Fe2NiP (I-4)

The starting structure is Materials Project mp-571370.

VASP relaxed the atoms and the lattice in PBE, with PBE PAW potentials (P, Fe_pv, Ni_pv), a 520 eV cutoff, Gaussian smearing of 0.1 eV and 7×7×7 k-points along the computed cell's own vectors. The spins are collinear and spin–orbit coupling is left out, so no moment has an orbital part. An atom's moment is the part within a sphere round it, so the atoms' moments needn't add up to the cell's. In a test, such moments on V to Ni lay typically 0.2 to 0.4 μB from measured ordered moments. In a test, a search of spin orders like the one below ended with antiparallel spins for three in four known antiferromagnets, and with parallel ones for seven in eight ferromagnets.

Computing times, on virtual CPUs of a shared Intel Xeon server
Method | k-points | Work | Runs | Total CPU time
PBE (VASP) | 7×7×7 | 1 cell of 16 atoms, relaxed | 5 | 55 h
A total includes any relaxation, mostly from another method's geometry, and further runs for band edges, spin states, other properties or references, whose cells and meshes can differ.

The PBE formation energy is against the pure elements, each relaxed by the same method, and has no fitted corrections. In a test on known compounds, such values lay typically 0.05 eV per atom from measured enthalpies, and over 0.18 in one case of ten. It doesn't show whether the crystal is stable against other compounds.

Net spin moment of the 16-atom cell: PBE gives 14.98 μB
Formation energy: PBE gives −0.394 eV/atom
Volume: PBE gives 11.00 Å³ per atom

In PBE the state given has parallel spins, and no gap or one of under 0.1 eV. Its spins started with sizes of 3 μB on Fe and 1.5 μB on Ni. The crystal was first relaxed from a start with parallel spins, and two other patterns of signs were then tried at that geometry. The first state is the one given. The nearest other had antiparallel spins that cancel, and lay 147 meV per atom of Fe above it. An order that wasn't tried may lie lower. The relaxation kept the symmetry of the atoms and their starting spins. Any distortions of under 0.02 Å were then averaged out.

The crystal is tetragonal (I-4). Its 16-atom cell in JSON:
{"lattice_angstrom": [[-4.4877, 4.4877, 2.1845], [4.4877, -4.4877, 2.1845], [4.4877, 4.4877, -2.1845]], "species": ["P", "P", "P", "P", "Fe", "Fe", "Fe", "Fe", "Fe", "Fe", "Fe", "Fe", "Ni", "Ni", "Ni", "Ni"], "fractional": [[0.8053, 0.4703, 0.2486], [0.5297, 0.7783, 0.3351], [0.2217, 0.5568, 0.7514], [0.4432, 0.1947, 0.6649], [0.1234, 0.1512, 0.8149], [0.6548, 0.0455, 0.6684], [0.6915, 0.8766, 0.0278], [0.8488, 0.6636, 0.9722], [0.3771, 0.9864, 0.3316], [0.3364, 0.3085, 0.1851], [0.0136, 0.3452, 0.3907], [0.9545, 0.6229, 0.6093], [0.0774, 0.4711, 0.0444], [0.9669, 0.9226, 0.3937], [0.5289, 0.5732, 0.6063], [0.4268, 0.0331, 0.9556]]}

Spin moments in μB, in the same order of atoms:
PBE: −0.05 −0.05 −0.05 −0.05 2.27 1.38 2.27 2.27 1.38 2.27 1.38 1.38 0.25 0.25 0.25 0.25